Relaxed structures: CaSb2O6

Biaxial strain was applied to CaSb2O6 in the (10-10) plane. Positive strain is tensile. The atoms and the rest of the lattice relaxed, so that the only stress is the imposed one.

CaSb2O6 (P-31m), +0.8% biaxial strain in the (10-10) plane, relaxed in PBEsol (Quantum ESPRESSO):
{"group": "C2/m", "cell": {"a": 5.32, "b": 9.091, "c": 5.06, "beta": 90.0}, "sites": [["Ca", "2a", 0, 0, 0], ["O", "4i", 0.1324, 0.5, 0.7188], ["O", "8j", 0.1845, 0.1832, 0.7184], ["Sb", "4h", 0, 0.3327, 0.5]]}

CaSb2O6 (P-31m), +1.6% biaxial strain in the (10-10) plane, relaxed in PBEsol (Quantum ESPRESSO):
{"group": "C2/m", "cell": {"a": 5.362, "b": 9.044, "c": 5.1, "beta": 90.0}, "sites": [["Ca", "2a", 0, 0, 0], ["O", "4i", 0.1318, 0.5, 0.2824], ["O", "8j", 0.1853, 0.1829, 0.2831], ["Sb", "4h", 0, 0.332, 0.5]]}

CaSb2O6 (P-31m), +2.4% biaxial strain in the (10-10) plane, relaxed in PBEsol (Quantum ESPRESSO):
{"group": "C2/m", "cell": {"a": 5.404, "b": 8.998, "c": 5.141, "beta": 90.0}, "sites": [["Ca", "2a", 0, 0, 0], ["O", "4i", 0.131, 0.5, 0.2836], ["O", "8j", 0.1861, 0.1825, 0.2846], ["Sb", "4h", 0, 0.3314, 0.5]]}

CaSb2O6 (P-31m), +2.4% biaxial strain in the (10-10) plane, other dimensions held, relaxed in PBEsol (Quantum ESPRESSO):
{"group": "C2/m", "cell": {"a": 5.404, "b": 9.141, "c": 5.141, "beta": 90.0}, "sites": [["Ca", "2a", 0, 0, 0], ["O", "4i", 0.1304, 0.5, 0.2846], ["O", "8j", 0.1856, 0.1836, 0.2853], ["Sb", "4h", 0, 0.3322, 0.5]]}
